Relaxed structures: LiHg2InSe2S2

Biaxial strain was applied to LiHg2InSe2S2 in the (001) plane. Positive strain is tensile. The atoms and the rest of the lattice relaxed, so that the only stress is the imposed one.

LiHg2InSe2S2 (P-4), relaxed in r2SCAN (VASP):
{"group": "P-4", "cell": {"a": 5.914, "c": 11.886}, "sites": [["Hg", "1b", 0, 0, 0.5], ["Hg", "1c", 0.5, 0.5, 0], ["Hg", "2g", 0, 0.5, 0.735], ["In", "2g", 0, 0.5, 0.2608], ["Li", "1a", 0, 0, 0], ["Li", "1d", 0.5, 0.5, 0.5], ["S", "4h", 0.2508, 0.7309, 0.3839], ["Se", "4h", 0.2338, 0.2419, 0.1287]]}

LiHg2InSe2S2 (P-4), relaxed in PBEsol (VASP):
{"group": "P-4", "cell": {"a": 5.868, "c": 11.833}, "sites": [["Hg", "1b", 0, 0, 0.5], ["Hg", "1c", 0.5, 0.5, 0], ["Hg", "2g", 0, 0.5, 0.7348], ["In", "2g", 0, 0.5, 0.2608], ["Li", "1a", 0, 0, 0], ["Li", "1d", 0.5, 0.5, 0.5], ["S", "4h", 0.2518, 0.7328, 0.3843], ["Se", "4h", 0.2351, 0.2406, 0.1283]]}

LiHg2InSe2S2 (P-4), -1% biaxial strain in the (001) plane, relaxed in r2SCAN (VASP):
{"group": "P-4", "cell": {"a": 5.855, "c": 12.044}, "sites": [["Hg", "1b", 0, 0, 0.5], ["Hg", "1c", 0.5, 0.5, 0], ["Hg", "2g", 0, 0.5, 0.7348], ["In", "2g", 0, 0.5, 0.2602], ["Li", "1a", 0, 0, 0], ["Li", "1d", 0.5, 0.5, 0.5], ["S", "4h", 0.2513, 0.7303, 0.3836], ["Se", "4h", 0.2337, 0.2408, 0.1287]]}

LiHg2InSe2S2 (P-4), -1% biaxial strain in the (001) plane, relaxed in PBEsol (VASP):
{"group": "P-4", "cell": {"a": 5.809, "c": 11.994}, "sites": [["Hg", "1b", 0, 0, 0.5], ["Hg", "1c", 0.5, 0.5, 0], ["Hg", "2g", 0, 0.5, 0.7347], ["In", "2g", 0, 0.5, 0.2603], ["Li", "1a", 0, 0, 0], ["Li", "1d", 0.5, 0.5, 0.5], ["S", "4h", 0.2523, 0.7321, 0.384], ["Se", "4h", 0.2349, 0.2395, 0.1283]]}

LiHg2InSe2S2 (P-4), +1% biaxial strain in the (001) plane, relaxed in r2SCAN (VASP):
{"group": "P-4", "cell": {"a": 5.974, "c": 11.721}, "sites": [["Hg", "1b", 0, 0, 0.5], ["Hg", "1c", 0.5, 0.5, 0], ["Hg", "2g", 0, 0.5, 0.7352], ["In", "2g", 0, 0.5, 0.2614], ["Li", "1a", 0, 0, 0], ["Li", "1d", 0.5, 0.5, 0.5], ["S", "4h", 0.2504, 0.7316, 0.3842], ["Se", "4h", 0.2339, 0.2429, 0.1288]]}

LiHg2InSe2S2 (P-4), +1% biaxial strain in the (001) plane, relaxed in PBEsol (VASP):
{"group": "P-4", "cell": {"a": 5.926, "c": 11.669}, "sites": [["Hg", "1b", 0, 0, 0.5], ["Hg", "1c", 0.5, 0.5, 0], ["Hg", "2g", 0, 0.5, 0.7349], ["In", "2g", 0, 0.5, 0.2614], ["Li", "1a", 0, 0, 0], ["Li", "1d", 0.5, 0.5, 0.5], ["S", "4h", 0.2513, 0.7335, 0.3846], ["Se", "4h", 0.2354, 0.2416, 0.1283]]}

LiHg2InSe2S2 (P-4), +2% biaxial strain in the (001) plane, relaxed in r2SCAN (VASP):
{"group": "P-4", "cell": {"a": 6.033, "c": 11.549}, "sites": [["Hg", "1b", 0, 0, 0.5], ["Hg", "1c", 0.5, 0.5, 0], ["Hg", "2g", 0, 0.5, 0.7354], ["In", "2g", 0, 0.5, 0.2621], ["Li", "1a", 0, 0, 0], ["Li", "1d", 0.5, 0.5, 0.5], ["S", "4h", 0.2498, 0.7322, 0.3846], ["Se", "4h", 0.2341, 0.244, 0.1288]]}

LiHg2InSe2S2 (P-4), +2% biaxial strain in the (001) plane, relaxed in PBEsol (VASP):
{"group": "P-4", "cell": {"a": 5.985, "c": 11.502}, "sites": [["Hg", "1b", 0, 0, 0.5], ["Hg", "1c", 0.5, 0.5, 0], ["Hg", "2g", 0, 0.5, 0.735], ["In", "2g", 0, 0.5, 0.262], ["Li", "1a", 0, 0, 0], ["Li", "1d", 0.5, 0.5, 0.5], ["S", "4h", 0.2508, 0.7342, 0.3849], ["Se", "4h", 0.2356, 0.2426, 0.1283]]}

LiHg2InSe2S2 (P-4), +2% biaxial strain in the (001) plane, other dimensions held, relaxed in r2SCAN (VASP):
{"group": "P-4", "cell": {"a": 6.033, "c": 11.886}, "sites": [["Hg", "1b", 0, 0, 0.5], ["Hg", "1c", 0.5, 0.5, 0], ["Hg", "2g", 0, 0.5, 0.7365], ["In", "2g", 0, 0.5, 0.2619], ["Li", "1a", 0, 0, 0], ["Li", "1d", 0.5, 0.5, 0.5], ["S", "4h", 0.2481, 0.7337, 0.3829], ["Se", "4h", 0.2351, 0.2458, 0.1298]]}

LiHg2InSe2S2 (P-4), +2% biaxial strain in the (001) plane, other dimensions held, relaxed in PBEsol (VASP):
{"group": "P-4", "cell": {"a": 5.985, "c": 11.833}, "sites": [["Hg", "1b", 0, 0, 0.5], ["Hg", "1c", 0.5, 0.5, 0], ["Hg", "2g", 0, 0.5, 0.7359], ["In", "2g", 0, 0.5, 0.2616], ["Li", "1a", 0, 0, 0], ["Li", "1d", 0.5, 0.5, 0.5], ["S", "4h", 0.2489, 0.7359, 0.3832], ["Se", "4h", 0.2369, 0.2446, 0.1294]]}
